Relaxed structures: Zn3TeO6

One point defect at a time was put into Zn3TeO6: Zn vacancy (site 1 of 3); Zn vacancy (site 3 of 3); Te vacancy. The perfect cell has 40 atoms. Its lattice was held, and the atoms relaxed.

Zn3TeO6 (R3), relaxed in r2SCAN:
{"group": "R3", "cell": {"a": 5.19, "c": 13.795}, "sites": [["O", "9b", 0.0006, 0.6346, 0.4476], ["O", "9b", 0.0452, 0.3709, 0.2868], ["Te", "3a", 0, 0, 0.7092], ["Zn", "3a", 0, 0, 0.0024], ["Zn", "3a", 0, 0, 0.2225], ["Zn", "3a", 0, 0, 0.4943]]}

Zn3TeO6 (R3), relaxed in r2SCAN+D3(BJ)-ATM:
{"group": "R3", "cell": {"a": 5.181, "c": 13.753}, "sites": [["O", "9b", 0.0003, 0.6343, 0.4478], ["O", "9b", 0.0451, 0.3705, 0.2867], ["Te", "3a", 0, 0, 0.7093], ["Zn", "3a", 0, 0, 0.0022], ["Zn", "3a", 0, 0, 0.2222], ["Zn", "3a", 0, 0, 0.4943]]}

A neutral Zn vacancy (site 1 of 3) in Zn3TeO6 (R3), 40-atom cell, spin-polarized, relaxed in r2SCAN:
{"group": "R3", "cell": {"a": 10.38, "c": 13.795}, "sites": [["O", "9b", 0.0013, 0.1829, 0.4474], ["O", "9b", 0.0032, 0.8553, 0.6206], ["O", "9b", 0.004, 0.3495, 0.624], ["O", "9b", 0.0118, 0.1707, 0.1192], ["O", "9b", 0.0199, 0.6712, 0.1122], ["O", "9b", 0.0285, 0.8212, 0.9457], ["O", "9b", 0.1677, 0.019, 0.7813], ["O", "9b", 0.178, 0.6934, 0.9528], ["Te", "3a", 0, 0, 0.71], ["Te", "9b", 0.0051, 0.4969, 0.7106], ["Zn", "3a", 0, 0, 0.2048], ["Zn", "3a", 0, 0, 0.4937], ["Zn", "9b", 0.003, 0.5064, 0.0041], ["Zn", "9b", 0.0054, 0.5049, 0.4952], ["Zn", "9b", 0.1663, 0.3348, 0.5585]]}

A neutral Zn vacancy (site 1 of 3) in Zn3TeO6 (R3), 40-atom cell, spin-polarized, relaxed in PBEsol:
{"group": "R3", "cell": {"a": 10.391, "c": 13.784}, "sites": [["O", "9b", 0.0016, 0.8539, 0.6188], ["O", "9b", 0.0022, 0.184, 0.4477], ["O", "9b", 0.0036, 0.3493, 0.6225], ["O", "9b", 0.0111, 0.1698, 0.12], ["O", "9b", 0.0167, 0.6689, 0.1122], ["O", "9b", 0.0282, 0.8259, 0.9447], ["O", "9b", 0.1696, 0.0194, 0.7802], ["O", "9b", 0.1773, 0.6921, 0.9535], ["Te", "3a", 0, 0, 0.7091], ["Te", "9b", 0.0059, 0.4987, 0.71], ["Zn", "3a", 0, 0, 0.2077], ["Zn", "3a", 0, 0, 0.4915], ["Zn", "9b", 0.0037, 0.5061, 0.0051], ["Zn", "9b", 0.0051, 0.5037, 0.4969], ["Zn", "9b", 0.1678, 0.8319, 0.5599]]}

A neutral Zn vacancy (site 1 of 3) in Zn3TeO6 (R3), 40-atom cell, spin-polarized, relaxed in r2SCAN+D3(BJ)-ATM:
{"group": "R3", "cell": {"a": 10.361, "c": 13.753}, "sites": [["O", "9b", 0.0013, 0.1831, 0.4475], ["O", "9b", 0.0032, 0.8552, 0.6204], ["O", "9b", 0.0042, 0.3497, 0.6237], ["O", "9b", 0.0116, 0.1704, 0.1194], ["O", "9b", 0.0197, 0.6709, 0.1124], ["O", "9b", 0.028, 0.8222, 0.946], ["O", "9b", 0.1679, 0.019, 0.7812], ["O", "9b", 0.1779, 0.6935, 0.9528], ["Te", "3a", 0, 0, 0.7099], ["Te", "9b", 0.0054, 0.4972, 0.7106], ["Zn", "3a", 0, 0, 0.2053], ["Zn", "3a", 0, 0, 0.4934], ["Zn", "9b", 0.0031, 0.5063, 0.0038], ["Zn", "9b", 0.0054, 0.5048, 0.4955], ["Zn", "9b", 0.1666, 0.335, 0.5582]]}

A neutral Zn vacancy (site 3 of 3) in Zn3TeO6 (R3), 40-atom cell, spin-polarized, relaxed in r2SCAN:
{"group": "R3", "cell": {"a": 10.38, "c": 13.795}, "sites": [["O", "9b", 0.0065, 0.3594, 0.6155], ["O", "9b", 0.0068, 0.1989, 0.4426], ["O", "9b", 0.0146, 0.1632, 0.1128], ["O", "9b", 0.0152, 0.8258, 0.9532], ["O", "9b", 0.0179, 0.6692, 0.1165], ["O", "9b", 0.1561, 0.1474, 0.6225], ["O", "9b", 0.1623, 0.0119, 0.7783], ["O", "9b", 0.1689, 0.6885, 0.9547], ["Te", "3a", 0, 0, 0.7029], ["Te", "9b", 0.0019, 0.5007, 0.7095], ["Zn", "3a", 0, 0, 0.0001], ["Zn", "3a", 0, 0, 0.2257], ["Zn", "9b", 0.0003, 0.499, 0.4955], ["Zn", "9b", 0.0037, 0.4978, 0.0111], ["Zn", "9b", 0.0153, 0.5095, 0.2222]]}

A neutral Zn vacancy (site 3 of 3) in Zn3TeO6 (R3), 40-atom cell, spin-polarized, relaxed in PBEsol:
{"group": "R3", "cell": {"a": 10.391, "c": 13.784}, "sites": [["O", "9b", 0.0059, 0.3588, 0.6144], ["O", "9b", 0.0079, 0.1984, 0.4429], ["O", "9b", 0.0132, 0.1615, 0.1133], ["O", "9b", 0.0149, 0.8265, 0.9527], ["O", "9b", 0.0167, 0.6678, 0.1169], ["O", "9b", 0.1565, 0.1482, 0.6219], ["O", "9b", 0.1637, 0.0123, 0.7788], ["O", "9b", 0.1684, 0.6881, 0.9537], ["Te", "3a", 0, 0, 0.703], ["Te", "9b", 0.0017, 0.5001, 0.7101], ["Zn", "3a", 0, 0, 0.0011], ["Zn", "3a", 0, 0, 0.2265], ["Zn", "9b", 0.0006, 0.4992, 0.4958], ["Zn", "9b", 0.0036, 0.498, 0.0107], ["Zn", "9b", 0.0146, 0.5089, 0.2225]]}

A neutral Zn vacancy (site 3 of 3) in Zn3TeO6 (R3), 40-atom cell, spin-polarized, relaxed in r2SCAN+D3(BJ)-ATM:
{"group": "R3", "cell": {"a": 10.361, "c": 13.753}, "sites": [["O", "9b", 0.0065, 0.3592, 0.6156], ["O", "9b", 0.0068, 0.1982, 0.4428], ["O", "9b", 0.0146, 0.1633, 0.1132], ["O", "9b", 0.0151, 0.8258, 0.9531], ["O", "9b", 0.0176, 0.6689, 0.1166], ["O", "9b", 0.1561, 0.1476, 0.6223], ["O", "9b", 0.1625, 0.0121, 0.7785], ["O", "9b", 0.1689, 0.6885, 0.9544], ["Te", "3a", 0, 0, 0.7028], ["Te", "9b", 0.0017, 0.5006, 0.7097], ["Zn", "3a", 0, 0, 0.2254], ["Zn", "3a", 0, 0, 0.9999], ["Zn", "9b", 0.0004, 0.499, 0.4955], ["Zn", "9b", 0.0038, 0.4978, 0.0108], ["Zn", "9b", 0.015, 0.5093, 0.222]]}

A neutral Te vacancy in Zn3TeO6 (R3), 40-atom cell, spin-polarized, relaxed in r2SCAN:
{"group": "R3", "cell": {"a": 10.38, "c": 13.795}, "sites": [["O", "9b", 0.0054, 0.6601, 0.1037], ["O", "9b", 0.017, 0.3384, 0.9616], ["O", "9b", 0.024, 0.8599, 0.6096], ["O", "9b", 0.0245, 0.1687, 0.1134], ["O", "9b", 0.0268, 0.8381, 0.9482], ["O", "9b", 0.1502, 0.4616, 0.4545], ["O", "9b", 0.1637, 0.6855, 0.9484], ["O", "9b", 0.1671, 0.4876, 0.1192], ["Te", "9b", 0.1673, 0.8287, 0.0413], ["Zn", "3a", 0, 0, 0.0088], ["Zn", "3a", 0, 0, 0.232], ["Zn", "3a", 0, 0, 0.525], ["Zn", "9b", 0.168, 0.3426, 0.5566], ["Zn", "9b", 0.1706, 0.8255, 0.8252], ["Zn", "9b", 0.1768, 0.8115, 0.3354]]}

A neutral Te vacancy in Zn3TeO6 (R3), 40-atom cell, spin-polarized, relaxed in PBEsol:
{"group": "R3", "cell": {"a": 10.391, "c": 13.784}, "sites": [["O", "9b", 0.0047, 0.6596, 0.1071], ["O", "9b", 0.0201, 0.3403, 0.9576], ["O", "9b", 0.0213, 0.1667, 0.1128], ["O", "9b", 0.0256, 0.837, 0.9489], ["O", "9b", 0.0259, 0.8584, 0.6099], ["O", "9b", 0.1571, 0.4658, 0.4537], ["O", "9b", 0.161, 0.681, 0.9501], ["O", "9b", 0.167, 0.4889, 0.1207], ["Te", "9b", 0.1669, 0.8279, 0.0418], ["Zn", "3a", 0, 0, 0.0082], ["Zn", "3a", 0, 0, 0.2328], ["Zn", "3a", 0, 0, 0.5264], ["Zn", "9b", 0.1667, 0.3378, 0.824], ["Zn", "9b", 0.1681, 0.3422, 0.552], ["Zn", "9b", 0.1819, 0.812, 0.3379]]}

A neutral Te vacancy in Zn3TeO6 (R3), 40-atom cell, spin-polarized, relaxed in r2SCAN+D3(BJ)-ATM:
{"group": "R3", "cell": {"a": 10.361, "c": 13.753}, "sites": [["O", "9b", 0.0058, 0.66, 0.1044], ["O", "9b", 0.0171, 0.3383, 0.9612], ["O", "9b", 0.0243, 0.1686, 0.1137], ["O", "9b", 0.0246, 0.8605, 0.6102], ["O", "9b", 0.0266, 0.8379, 0.9482], ["O", "9b", 0.1514, 0.4629, 0.454], ["O", "9b", 0.1635, 0.685, 0.9486], ["O", "9b", 0.1667, 0.488, 0.1193], ["Te", "9b", 0.1675, 0.8286, 0.0414], ["Zn", "3a", 0, 0, 0.0086], ["Zn", "3a", 0, 0, 0.2314], ["Zn", "3a", 0, 0, 0.5252], ["Zn", "9b", 0.168, 0.3424, 0.556], ["Zn", "9b", 0.1704, 0.826, 0.825], ["Zn", "9b", 0.1768, 0.8116, 0.3352]]}
